Relaxed structures: Ga3AlP2As2

In Ga3AlP2As2, every As atom was replaced by N or Sb. Each began in the structure of Ga3AlP2As2, and the atoms and the lattice relaxed within its symmetry.

Ga3AlP2As2 (Cmm2), relaxed in LDA (GPAW):
{"group": "Cmm2", "cell": {"a": 7.823, "b": 7.824, "c": 5.535}, "sites": [["Al", "2b", 0, 0.5, 0.4898], ["As", "4e", 0, 0.2512, 0.7496], ["Ga", "2a", 0, 0, 0.4936], ["Ga", "4c", 0.25, 0.25, 0.008], ["P", "4d", 0.25, 0, 0.2507]]}

Ga3AlP2N2 (Cmm2), relaxed in LDA (GPAW):
{"group": "Cmm2", "cell": {"a": 6.989, "b": 7.032, "c": 4.934}, "sites": [["Al", "2b", 0, 0.5, 0.4408], ["Ga", "2a", 0, 0, 0.4619], ["Ga", "4c", 0.25, 0.25, 0.0444], ["N", "4d", 0.2448, 0.5, 0.2568], ["P", "4e", 0, 0.2557, 0.7474]]}

Ga3AlP2Sb2 (Cmm2), relaxed in LDA (GPAW):
{"group": "Cmm2", "cell": {"a": 8.114, "b": 8.115, "c": 5.761}, "sites": [["Al", "2b", 0, 0.5, 0.5326], ["Ga", "2a", 0, 0, 0.5195], ["Ga", "4c", 0.25, 0.25, 0.9754], ["P", "4e", 0, 0.2484, 0.7492], ["Sb", "4d", 0.2476, 0.5, 0.2494]]}

Ga3AlP2Sb2 (Cmm2), held on the lattice of Ga3AlP2As2, relaxed in r2SCAN (VASP):
{"group": "Cmm2", "cell": {"a": 7.864, "b": 7.865, "c": 5.566}, "sites": [["Al", "2b", 0, 0.5, 0.5386], ["Ga", "2a", 0, 0, 0.5211], ["Ga", "4c", 0.25, 0.25, 0.9712], ["P", "4e", 0, 0.2466, 0.7495], ["Sb", "4d", 0.2462, 0.5, 0.2494]]}

Ga3AlP2Sb2 (Cmm2), held on the lattice of Ga3AlP2As2, relaxed in PBEsol (VASP):
{"group": "Cmm2", "cell": {"a": 7.853, "b": 7.857, "c": 5.56}, "sites": [["Al", "2b", 0, 0.5, 0.5443], ["Ga", "2a", 0, 0, 0.5162], ["Ga", "4c", 0.25, 0.25, 0.9707], ["P", "4e", 0, 0.244, 0.7497], ["Sb", "4d", 0.2436, 0.5, 0.2493]]}

Ga3AlP2Sb2 (Cmm2), held on the lattice of Ga3AlP2As2, relaxed in LDA (GPAW):
{"group": "Cmm2", "cell": {"a": 7.823, "b": 7.824, "c": 5.535}, "sites": [["Al", "2b", 0, 0.5, 0.4579], ["Ga", "2a", 0, 0, 0.4864], ["Ga", "4c", 0.25, 0.25, 0.0265], ["P", "4d", 0.2452, 0, 0.2512], ["Sb", "4e", 0, 0.2566, 0.7502]]}
